Relaxed structures: WTe2

One point defect at a time was put into strained WTe2: Te vacancy; W-on-Te antisite; Li interstitial. The perfect cell has 24 atoms. Its lattice was held, and the atoms relaxed.

WTe2 (P63/mmc), under -1.5% of biaxial strain in the (0001) plane, relaxed in rev-vdW-DF2 (VASP):
{"group": "P6_3/mmc", "cell": {"a": 3.496, "c": 14.196}, "sites": [["Te", "4f", "1/3", "2/3", 0.1205], ["W", "2d", "1/3", "2/3", 0.75]]}

A neutral Te vacancy in WTe2 (P63/mmc), under -1.5% of biaxial strain in the (0001) plane, 24-atom cell, relaxed in rev-vdW-DF2 (VASP):
{"group": "P3m1", "cell": {"a": 6.993, "c": 14.196}, "sites": [["Te", "1a", 0, 0, 0.6067], ["Te", "1c", "2/3", "1/3", 0.1187], ["Te", "1c", "2/3", "1/3", 0.3786], ["Te", "3d", 0.0009, 0.5004, 0.879], ["Te", "3d", 0.0087, 0.5043, 0.6284], ["Te", "3d", 0.166, 0.3321, 0.1193], ["Te", "3d", 0.1674, 0.3347, 0.3781], ["W", "1a", 0, 0, 0.2495], ["W", "1c", "2/3", "1/3", 0.7524], ["W", "3d", 0.1465, 0.293, 0.7515], ["W", "3d", 0.5003, 0.0006, 0.2484]]}

A neutral W-on-Te antisite in WTe2 (P63/mmc), under -1.5% of biaxial strain in the (0001) plane, 24-atom cell, relaxed in rev-vdW-DF2 (VASP):
{"group": "P3m1", "cell": {"a": 6.993, "c": 14.196}, "sites": [["Te", "1a", 0, 0, 0.6089], ["Te", "1c", "2/3", "1/3", 0.1159], ["Te", "1c", "2/3", "1/3", 0.3768], ["Te", "3d", 0.0018, 0.5009, 0.8819], ["Te", "3d", 0.002, 0.501, 0.626], ["Te", "3d", 0.165, 0.3301, 0.1171], ["Te", "3d", 0.1677, 0.3354, 0.3762], ["W", "1a", 0, 0, 0.2482], ["W", "1a", 0, 0, 0.879], ["W", "1c", "2/3", "1/3", 0.754], ["W", "3d", 0.1474, 0.2947, 0.7586], ["W", "3d", 0.5009, 0.0018, 0.2459]]}

A neutral Li interstitial in WTe2 (P63/mmc), under -1.5% of biaxial strain in the (0001) plane, 24-atom cell, relaxed in rev-vdW-DF2 (VASP):
{"group": "P-3m1", "cell": {"a": 6.993, "c": 14.196}, "sites": [["Li", "1b", 0, 0, 0.5], ["Te", "2d", "1/3", "2/3", 0.1089], ["Te", "2d", "1/3", "2/3", 0.3794], ["Te", "6i", 0.1657, 0.3313, 0.8846], ["Te", "6i", 0.1669, 0.3338, 0.6296], ["W", "2d", "1/3", "2/3", 0.757], ["W", "6i", 0.1736, 0.3472, 0.2436]]}
